Relaxed structures: GeTe

In GeTe, one Ge atom in 16 was replaced by Co, Zn or Au. All runs used one cell of 32 atoms, in which the atoms and the lattice relaxed.

GeTe (R3m), relaxed in PBEsol:
{"group": "R3m", "cell": {"a": 4.162, "c": 10.548}, "sites": [["Ge", "3a", 0, 0, 0.005], ["Te", "3a", 0, 0, 0.5316]]}

Co substituting for Ge in GeTe (R3m), 1 in 16, spin-polarized, relaxed in PBEsol (doubtful):
{"group": "R3m", "cell": {"a": 16.5, "c": 10.383}, "sites": [["Co", "3a", 0, 0, 0.0145], ["Ge", "9b", 0.0041, 0.5021, 0.0043], ["Ge", "9b", 0.0839, 0.1677, 0.6759], ["Ge", "9b", 0.1645, 0.0823, 0.3407], ["Ge", "18c", 0.0854, 0.4158, 0.6721], ["Te", "3a", 0, 0, 0.5291], ["Te", "9b", 0.0782, 0.1564, 0.1866], ["Te", "9b", 0.1529, 0.0764, 0.876], ["Te", "9b", 0.1668, 0.3335, 0.8621], ["Te", "18c", 0.0832, 0.4161, 0.1955]]}

Zn substituting for Ge in GeTe (R3m), 1 in 16, relaxed in r2SCAN:
{"group": "R3m", "cell": {"a": 16.744, "c": 11.193}, "sites": [["Ge", "9b", 0.0041, 0.502, 0.0012], ["Ge", "9b", 0.0837, 0.1673, 0.6682], ["Ge", "9b", 0.1655, 0.0828, 0.3335], ["Ge", "18c", 0.0005, 0.2518, 0.002], ["Te", "3a", 0, 0, 0.5402], ["Te", "9b", 0.0824, 0.1647, 0.2041], ["Te", "9b", 0.1671, 0.3341, 0.8725], ["Te", "9b", 0.1727, 0.0863, 0.8728], ["Te", "18c", 0.0833, 0.4158, 0.207], ["Zn", "3a", 0, 0, 0.9347]]}

Zn substituting for Ge in GeTe (R3m), 1 in 16, relaxed in PBEsol:
{"group": "R3m", "cell": {"a": 16.621, "c": 10.538}, "sites": [["Ge", "9b", 0.0048, 0.5024, 0.0063], ["Ge", "9b", 0.0835, 0.167, 0.6748], ["Ge", "9b", 0.1651, 0.0826, 0.3386], ["Ge", "18c", 0.0827, 0.4154, 0.6735], ["Te", "3a", 0, 0, 0.5331], ["Te", "9b", 0.0818, 0.1635, 0.1954], ["Te", "9b", 0.1669, 0.3338, 0.8659], ["Te", "9b", 0.1691, 0.0846, 0.8664], ["Te", "18c", 0.0836, 0.4161, 0.2002], ["Zn", "3a", 0, 0, 0.968]]}

Au substituting for Ge in GeTe (R3m), 1 in 16, relaxed in r2SCAN:
{"group": "R3m", "cell": {"a": 16.694, "c": 11.1}, "sites": [["Au", "3a", 0, 0, 0.9475], ["Ge", "9b", 0.0028, 0.5014, 0.0035], ["Ge", "9b", 0.083, 0.1661, 0.6704], ["Ge", "9b", 0.1649, 0.0824, 0.3328], ["Ge", "18c", 0.0832, 0.4138, 0.6683], ["Te", "3a", 0, 0, 0.5384], ["Te", "9b", 0.0001, 0.5, 0.5383], ["Te", "9b", 0.0824, 0.1647, 0.2017], ["Te", "9b", 0.1765, 0.0882, 0.8706], ["Te", "18c", 0.0851, 0.4172, 0.2063]]}

Au substituting for Ge in GeTe (R3m), 1 in 16, relaxed in PBEsol:
{"group": "R3m", "cell": {"a": 16.614, "c": 10.387}, "sites": [["Au", "3a", 0, 0, 0.008], ["Ge", "9b", 0.0843, 0.1686, 0.6747], ["Ge", "9b", 0.1631, 0.0816, 0.3384], ["Ge", "9b", 0.1668, 0.3336, 0.3465], ["Ge", "18c", 0.0846, 0.4148, 0.6724], ["Te", "3a", 0, 0, 0.5294], ["Te", "9b", 0.0815, 0.1629, 0.1917], ["Te", "9b", 0.1668, 0.3337, 0.8634], ["Te", "9b", 0.1683, 0.0841, 0.8609], ["Te", "18c", 0.0841, 0.4163, 0.1979]]}
